Computed properties of Ag3ScGa2Se6 (I-4)

This crystal was derived from Ag3InGa2Se6 (I-4) by replacing In by Sc.

We optimised the atoms and lattice with plane-wave HSE06, keeping the symmetry. For comparison we relaxed it with r2SCAN and the machine-learned potential PET-MAD-S 1.6.

Computing times, on virtual CPUs of a shared AMD EPYC server
Method | k-points | One run
HSE06 | 4×4×4 | 2 min on 16 CPUs
r2SCAN | 4×4×4 | 2.3 min on 2 CPUs
r2SCAN+D3(BJ) | 4×4×4 | 2.4 min on 2 CPUs
PET-MAD-S 1.6 | n/a | under 1 s on 1 CPU
One run is the wall time to compute the 24-atom cell from scratch, at fixed geometry with those k-points, plus any analysis of its bands, orbitals and charges, which differs between methods.

data_Ag3ScGa2Se6
_symmetry_space_group_name_H-M 'I-4'
_symmetry_Int_Tables_number 82
_cell_length_a 6.03
_cell_length_b 6.03
_cell_length_c 34.409
_cell_angle_alpha 90
_cell_angle_beta 90
_cell_angle_gamma 90
loop_
_atom_site_label
_atom_site_fract_x
_atom_site_fract_y
_atom_site_fract_z
Ga1 0 0 0.5
Ga2 0.5 0 0.25
Ga3 0 0.5 0.0793
Se1 0.2514 0.2799 0.0401
Se2 0.2375 0.2807 0.379
Se3 0.2645 0.2262 0.2092
Ag1 0 0 0
Ag2 0 0.5 0.25
Ag3 0 0 0.3358
Ag4 0.5 0 0.0825
Sc1 0 0 0.1657

Property | Method and value
Band gap (eV) | HSE06 gives 2.02, r2SCAN gives 1.46
Formation energy (eV/atom) | HSE06 gives −0.770, r2SCAN gives −0.737, PET-MAD-S 1.6 gives −0.734
Volume per atom (Å³) | HSE06 gives 26.06, r2SCAN gives 25.79, PET-MAD-S 1.6 gives 25.78
Bulk modulus (GPa) | PET-MAD-S 1.6 gives 52
Harmonic-mean electron mass (m_e) | r2SCAN gives 0.238
Harmonic-mean hole mass (m_e) | r2SCAN gives 1.93

In HSE06 the gap is indirect. PBEsol in a DFT program disagrees on the band gap, giving 0.95 eV.

At 0 K, PET-MAD-S 1.6 finds no imaginary vibration at the zone centre.